Orthorhombic KNaCr2F8 from first principles

This crystal was derived from LiCrF4 (P2/m; itself made from NiF2 by substitution) by replacing 50% of the Li by Na in an ordered pattern, then replacing Li by K.

The geometry is from PBEsol (420 eV cutoff) under symmetry constraints. Values from the machine-learned potential PET-OMat-S follow a separate relaxation.

Computing times, on virtual CPUs of a shared Intel Xeon (Granite Rapids) server
Method | k-points | One run
PBEsol | 7×7×7 | 3.7 min on 2 CPUs
PET-OMat-S | n/a | under 1 s on 1 CPU
One run is the wall time to compute the 12-atom cell from scratch, at fixed geometry with those k-points, plus any analysis of its bands, orbitals and charges, which differs between methods.

Bulk KNaCr2F8 was computed with parallel spins. At its relaxed geometry under PBEsol, the lower of two antiparallel starts ends within 15 meV per magnetic atom, so the true order is left open.

Band gap (eV): PBEsol gives 1.23
Formation energy (eV/atom): PBEsol gives −2.647
Spin moment per atom (μB): PBEsol gives 0.50
Volume per atom (Å³): PBEsol gives 14.40, PET-OMat-S gives 15.27
Bulk modulus (GPa): PET-OMat-S gives 39

In PBEsol the valence edge is mainly Cr d; the conduction edge is mainly Cr d.

At 0 K, PET-OMat-S finds no imaginary vibration at the zone centre.

The crystal is orthorhombic (Immm). Its primitive cell in fractional coordinates:
a, b, c = 6.129, 6.129, 6.129 Å; α, β, γ = 119.62°, 106.87°, 102.45°
Na 0.5 0.25 0.75
K 0.5 0.75 0.25
F 0.2543 0.0159 0.2702
F 0.2543 0.4841 0.7383
F 0.1589 0.9089 0.75
F 0.1589 0.4089 0.25
F 0.7457 0.0159 0.7617
F 0.7457 0.4841 0.2298
F 0.8411 0.5911 0.75
F 0.8411 0.0911 0.25
Cr 0 0.0027 0.0027
Cr 0 0.4973 0.4973

Cr has 6 F at 1.86 to 1.98 Å.